Computed properties of CsRbGe2Cl6 (P4/mmm)

This crystal was built from CsRbPb2I6 (P4/mmm; itself made from CsPbI3 by substitution) by replacing I by Cl, then replacing Pb by Ge.

How was it computed?
The geometry is from PBEsol (GPAW, 550 eV cutoff) under symmetry constraints. Single-point runs followed with the hybrid HSE06@PBE (GPAW). Values from the machine-learned potential PET-OMat-S follow a separate relaxation.

Computing times, on virtual CPUs of a shared server
Method | k-points | One run
PBEsol (GPAW) | 4×4×2 | 97 s on 2 CPUs
HSE06@PBE (GPAW) | 3×3×1 | 43 s on 2 CPUs
PET-OMat-S | n/a | under 1 s on 1 CPU
One run is the wall time to compute the 10-atom cell from scratch, at fixed geometry with those k-points, plus any analysis of its bands, orbitals and charges, which differs between methods.

A machine-learned potential finds that this structure, once disturbed, distorts and gains at least 32 meV per atom.

What does the calculation predict?
Property | Method and value
Band gap (eV) | PBEsol gives 0.56, HSE06@PBE gives 1.20
Formation energy (eV/atom) | PBEsol gives −1.382, PET-OMat-S gives −1.480
Volume per atom (Å³) | PBEsol gives 28.20, PET-OMat-S gives 30.16
Harmonic-mean electron mass (m_e) | PBEsol gives 0.127
Harmonic-mean hole mass (m_e) | PBEsol gives 0.06

In PBEsol the gap is direct; the valence edge is mainly Cl p and Ge s; the conduction edge is mainly Ge p.

What is known of its stability?
At 0 K, PET-OMat-S finds it unstable, with imaginary vibration at the zone centre (down to 139i cm⁻¹).

Where are the atoms?
data_CsRbGe2Cl6
_symmetry_space_group_name_H-M 'P4/mmm'
_symmetry_Int_Tables_number 123
_cell_length_a 5.205
_cell_length_b 5.205
_cell_length_c 10.409
_cell_angle_alpha 90
_cell_angle_beta 90
_cell_angle_gamma 90
loop_
_atom_site_label
_atom_site_fract_x
_atom_site_fract_y
_atom_site_fract_z
Rb1 0.5 0.5 0
Cl1 0 0.5 0.2441
Cl2 0 0 0
Cl3 0 0 0.5
Cs1 0.5 0.5 0.5
Ge1 0 0 0.2481

Ge has 6 Cl at 2.58 to 2.62 Å.